Monoclinic IrBiP from first principles

The starting structure is a calculated one from the Open Quantum Materials Database.

Method
The geometry is from r2SCAN (VASP, 450 eV cutoff) under symmetry constraints. Single-point runs followed with the hybrid HSE06 (VASP). Values from PBEsol (VASP) and the machine-learned potential PET-OMat-S follow a separate relaxation.

Computing times, on virtual CPUs of a shared Intel Xeon server
Method | k-points | One run
r2SCAN (VASP) | 4×4×4 | 3.7 min on 2 CPUs
PBEsol (VASP) | 4×4×4 | 4 min on 1 CPU
HSE12s (VASP) | 2×2×2 | 2.9 min on 12 CPUs
HSE06 (VASP) | 3×3×3 | 7.4 min on 16 CPUs
PET-OMat-S | n/a | under 1 s on 1 CPU
One run is the wall time to compute the 12-atom cell from scratch, at fixed geometry with those k-points, plus any analysis of its bands, orbitals and charges, which differs between methods. Semilocal runs correct the energies, forces and stresses of HSE06 (VASP) for a coarse k-mesh, and a single run's time leaves them out.

Spin-orbit coupling is left out of the properties listed below, though the crystal holds Bi and Ir. The formation energy's elemental references include orthorhombic P. The HSE06 k-mesh is coarse, which can put its gap about 0.1 eV off.

Structure
Monoclinic, P21/c (No. 14), with a = 6.418 Å, b = 6.315 Å, c = 6.389 Å, β = 112.5°
P 4e (0.144, 0.360, 0.332)
Ir 4e (0.195, 0.025, 0.200)
Bi 4e (0.345, 0.624, 0.143)

Stability
At 0 K, PBEsol finds no imaginary vibration at the zone centre.

Properties
Property | Method and value
Band gap (eV) | r2SCAN gives 0.20, HSE06 gives 0.41, PBEsol gives 0.07
Formation energy (eV/atom) | r2SCAN gives −0.441, PBEsol gives −0.409, PET-OMat-S gives −0.369
Volume per atom (Å³) | r2SCAN gives 19.94, PBEsol gives 19.61, PET-OMat-S gives 20.29
Bulk modulus (GPa) | PBEsol gives 145, PET-OMat-S gives 128
Harmonic-mean electron mass (m_e) | HSE06 gives 0.289
Harmonic-mean hole mass (m_e) | HSE06 gives 0.34
Shear modulus (GPa) | PBEsol gives 83, PET-OMat-S gives 70
Debye temperature from elasticity (K) | PBEsol gives 320, PET-OMat-S gives 296
Highest TO phonon at Γ (cm⁻¹) | PBEsol gives 463, PET-OMat-S gives 452